Relaxed structures: Zr2RuHg

In Zr2RuHg, every Ru atom was replaced by Fe, Cu or Rh. Each began in the structure of Zr2RuHg, and the atoms and the lattice relaxed within its symmetry.

Zr2RuHg (P4/mmm), relaxed in PBEsol (our DFT code):
{"group": "P4/mmm", "cell": {"a": 3.199, "c": 7.396}, "sites": [["Hg", "1d", 0.5, 0.5, 0.5], ["Ru", "1c", 0.5, 0.5, 0], ["Zr", "2g", 0, 0, 0.2203]]}

Zr2RuHg (P4/mmm), relaxed in LDA (SIESTA):
{"group": "P4/mmm", "cell": {"a": 3.184, "c": 7.198}, "sites": [["Hg", "1d", 0.5, 0.5, 0.5], ["Ru", "1c", 0.5, 0.5, 0], ["Zr", "2g", 0, 0, 0.2237]]}

Zr2FeHg (P4/mmm), spin-polarized, relaxed in r2SCAN (VASP):
{"group": "P4/mmm", "cell": {"a": 3.296, "c": 7.094}, "sites": [["Fe", "1c", 0.5, 0.5, 0], ["Hg", "1d", 0.5, 0.5, 0.5], ["Zr", "2g", 0, 0, 0.2166]]}

Zr2FeHg (P4/mmm), spin-polarized, relaxed in HSE06 (our DFT code) (doubtful: it relaxed to a cell whose proportions differ from the given one's by over 8%):
{"group": "P4/mmm", "cell": {"a": 3.36, "c": 6.944}, "sites": [["Fe", "1c", 0.5, 0.5, 0], ["Hg", "1d", 0.5, 0.5, 0.5], ["Zr", "2g", 0, 0, 0.2223]]}

Zr2CuHg (P4/mmm), relaxed in r2SCAN (VASP):
{"group": "P4/mmm", "cell": {"a": 3.1, "c": 7.988}, "sites": [["Cu", "1c", 0.5, 0.5, 0], ["Hg", "1d", 0.5, 0.5, 0.5], ["Zr", "2g", 0, 0, 0.2236]]}

Zr2CuHg (P4/mmm), relaxed in HSE06 (our DFT code):
{"group": "P4/mmm", "cell": {"a": 3.07, "c": 8.163}, "sites": [["Cu", "1c", 0.5, 0.5, 0], ["Hg", "1d", 0.5, 0.5, 0.5], ["Zr", "2g", 0, 0, 0.2258]]}

Zr2RhHg (P4/mmm), relaxed in optB86b-vdW (VASP) (doubtful: it relaxed to a cell whose proportions differ from the given one's by over 8%):
{"group": "P4/mmm", "cell": {"a": 3.297, "c": 7.159}, "sites": [["Hg", "1d", 0.5, 0.5, 0.5], ["Rh", "1c", 0.5, 0.5, 0], ["Zr", "2g", 0, 0, 0.2231]]}

Zr2RhHg (P4/mmm), relaxed in r2SCAN (VASP) (doubtful: it relaxed to a cell whose proportions differ from the given one's by over 8%):
{"group": "P4/mmm", "cell": {"a": 3.306, "c": 7.184}, "sites": [["Hg", "1d", 0.5, 0.5, 0.5], ["Rh", "1c", 0.5, 0.5, 0], ["Zr", "2g", 0, 0, 0.2235]]}

Zr2RhHg (P4/mmm), relaxed in HSE06 (our DFT code) (doubtful: it relaxed to a cell whose proportions differ from the given one's by over 8%):
{"group": "P4/mmm", "cell": {"a": 3.252, "c": 7.354}, "sites": [["Hg", "1d", 0.5, 0.5, 0.5], ["Rh", "1c", 0.5, 0.5, 0], ["Zr", "2g", 0, 0, 0.223]]}

Zr2RhHg (P4/mmm), relaxed in LDA (SIESTA):
{"group": "P4/mmm", "cell": {"a": 3.084, "c": 7.682}, "sites": [["Hg", "1d", 0.5, 0.5, 0.5], ["Rh", "1c", 0.5, 0.5, 0], ["Zr", "2g", 0, 0, 0.2263]]}
